Trigonal WTaTe4 from first principles

This crystal was derived from WReS4 (P-3m1; itself made from WS2 by substitution) by replacing Re by Ta, then replacing S by Te.

We optimised the atoms and lattice with plane-wave rVV10 in our DFT code, keeping the symmetry.

Computing times, on virtual CPUs of a shared Intel Xeon (Granite Rapids) server
Method | k-points | One run
rVV10 (our DFT code) | 9×9×1 | 85 s on 1 CPU
r2SCAN (VASP) | 9×9×1 | not given
One run is the wall time to compute the 12-atom cell from scratch, at fixed geometry with those k-points, plus any analysis of its bands, orbitals and charges, which differs between methods.

The density of states is a broadened average over interpolated bands, and can be 20% or more from the value at the Fermi level itself. The geometry comes from the rVV10 functional, which tends to make lattice constants too large, by up to about 3%.

{"space_group": "P-3m1 (No. 164)", "abc_angstrom": [3.664, 3.664, 28.335], "angles": [90, 90, 120], "sites": [["Te", "2d", 0.6667, 0.3333, 0.3081], ["Te", "2d", 0.3333, 0.6667, 0.0607], ["Te", "2d", 0.6667, 0.3333, 0.4402], ["Te", "2d", 0.3333, 0.6667, 0.1881], ["W", "2d", 0.6667, 0.3333, 0.1244], ["Ta", "2d", 0.3333, 0.6667, 0.3742]]}

Formation energy (eV/atom): rVV10 gives −0.097
Volume per atom (Å³): rVV10 gives 27.45
Bulk modulus (GPa): rVV10 gives 39
Density of states within 0.4 eV of E_F (states/eV per atom): rVV10 gives 0.44
Shear modulus (GPa): rVV10 gives 24
Highest phonon at Γ (cm⁻¹): rVV10 gives 222

It has no band gap in rVV10, and the states at the Fermi level are mainly Ta d and Te p. Local-orbital LDA in the program SIESTA disagrees on the volume per atom, giving 24.84 Å³.

At 0 K, rVV10 finds no imaginary vibration at the zone centre.